Relaxed structures: TiTa2Nb6

One point defect at a time was put into TiTa2Nb6: Ti vacancy; Ta vacancy. The perfect cell has 36 atoms. Its lattice was held, and the atoms relaxed.

A neutral Ti vacancy in TiTa2Nb6 (C2/m), 36-atom cell, relaxed in r2SCAN:
{"group": "C2/m", "cell": {"a": 10.887, "b": 9.334, "c": 13.655, "beta": 111.62}, "sites": [["Nb", "4i", 0.0555, 0.5, 0.2241], ["Nb", "4i", 0.0587, 0, 0.2165], ["Nb", "4i", 0.1125, 0, 0.4465], ["Nb", "4i", 0.1133, 0.5, 0.4468], ["Nb", "4i", 0.1619, 0, 0.6619], ["Nb", "4i", 0.1655, 0.5, 0.6653], ["Nb", "8j", 0.0613, 0.2521, 0.7278], ["Nb", "8j", 0.1096, 0.2385, 0.9501], ["Nb", "8j", 0.1696, 0.2533, 0.1675], ["Ta", "4i", 0.2247, 0, 0.8873], ["Ta", "4i", 0.2252, 0.5, 0.8926], ["Ta", "8j", 0.216, 0.2468, 0.3885], ["Ti", "2b", 0, 0.5, 0], ["Ti", "4h", 0, 0.2477, 0.5]]}

A neutral Ti vacancy in TiTa2Nb6 (C2/m), 36-atom cell, relaxed in PBEsol:
{"group": "C2/m", "cell": {"a": 10.785, "b": 9.254, "c": 13.487, "beta": 111.28}, "sites": [["Nb", "4i", 0.0545, 0.5, 0.2235], ["Nb", "4i", 0.0572, 0, 0.2172], ["Nb", "4i", 0.1119, 0, 0.446], ["Nb", "4i", 0.1127, 0.5, 0.4459], ["Nb", "4i", 0.162, 0, 0.6622], ["Nb", "4i", 0.1657, 0.5, 0.6658], ["Nb", "8j", 0.0607, 0.2519, 0.727], ["Nb", "8j", 0.1093, 0.24, 0.9491], ["Nb", "8j", 0.1688, 0.2527, 0.167], ["Ta", "4i", 0.2247, 0, 0.8875], ["Ta", "4i", 0.2261, 0.5, 0.893], ["Ta", "8j", 0.2164, 0.2471, 0.3884], ["Ti", "2b", 0, 0.5, 0], ["Ti", "4h", 0, 0.2479, 0.5]]}

A neutral Ta vacancy in TiTa2Nb6 (C2/m), 36-atom cell, relaxed in r2SCAN:
35
Lattice="2.0115 4.6669 -5.058 2.0115 -4.6669 -5.058 -11.6432 4.6669 -5.0741" pbc="T T T"
Ti -7.591 4.667 -15.051
Nb -8.418 2.46 -11.292
Nb -8.418 6.874 -11.292
Nb -5.597 2.317 -10.767
Ti -2.789 2.359 -10.156
Nb -6.823 4.667 -9.714
Nb -6.757 0 -9.631
Nb 0.024 2.295 -9.469
Nb -4.014 4.667 -9.056
Nb -3.965 0 -8.974
Nb -8.076 2.315 -8.491
Nb -8.076 7.018 -8.491
Nb -1.22 0 -8.44
Ta -5.212 2.372 -7.982
Ta -5.212 6.962 -7.982
Ta 1.719 0 -7.813
Ta -2.42 -2.334 -7.261
Ta -2.42 2.334 -7.261
Ta -9.242 4.667 -7.238
Nb -6.418 0 -6.854
Nb -6.389 4.667 -6.809
Nb 0.447 -2.334 -6.659
Nb 0.447 2.334 -6.659
Nb -3.614 0 -6.205
Nb -3.652 4.667 -6.202
Nb -7.609 2.35 -5.709
Nb -0.876 0 -5.644
Nb -0.805 4.667 -5.626
Ti -4.8 2.308 -5.098
Ti 1.878 0 -4.89
Nb -1.988 2.372 -4.411
Nb 0.788 -2.314 -3.914
Nb 0.788 2.314 -3.914
Nb -3.241 0 -3.41
Ta -0.379 0 -2.738

A neutral Ta vacancy in TiTa2Nb6 (C2/m), 36-atom cell, relaxed in PBEsol:
35
Lattice="1.9751 4.6271 -5.0177 1.9751 -4.6271 -5.0177 -11.5119 4.6271 -5.0651" pbc="T T T"
Ti -7.534 4.627 -14.967
Nb -8.33 2.427 -11.234
Nb -8.33 6.827 -11.234
Nb -5.559 2.299 -10.69
Ti -2.788 2.339 -10.088
Nb -6.716 0 -9.571
Nb -6.757 4.627 -9.64
Nb 0 2.278 -9.413
Nb -3.986 4.627 -8.986
Nb -3.949 0 -8.92
Nb -1.218 0 -8.381
Nb -7.998 2.29 -8.447
Nb -1.23 4.627 -8.405
Nb -7.998 6.965 -8.447
Ta -5.176 2.343 -7.921
Ta -5.176 6.911 -7.921
Ta 1.679 0 -7.768
Ta -2.406 -2.313 -7.218
Ta -2.406 2.313 -7.218
Ta -9.141 4.627 -7.227
Nb -6.372 0 -6.797
Nb -6.331 4.627 -6.766
Nb 0.426 -2.315 -6.627
Nb 0.426 2.315 -6.627
Nb -3.589 0 -6.165
Nb -3.616 4.627 -6.157
Nb -7.534 2.328 -5.672
Nb -0.863 0 -5.612
Nb -0.804 4.627 -5.588
Ti -4.764 2.288 -5.07
Ti 1.891 0 -4.88
Nb -1.975 2.349 -4.395
Nb 0.775 -2.291 -3.899
Nb 0.775 2.291 -3.899
Ta -0.386 0 -2.727
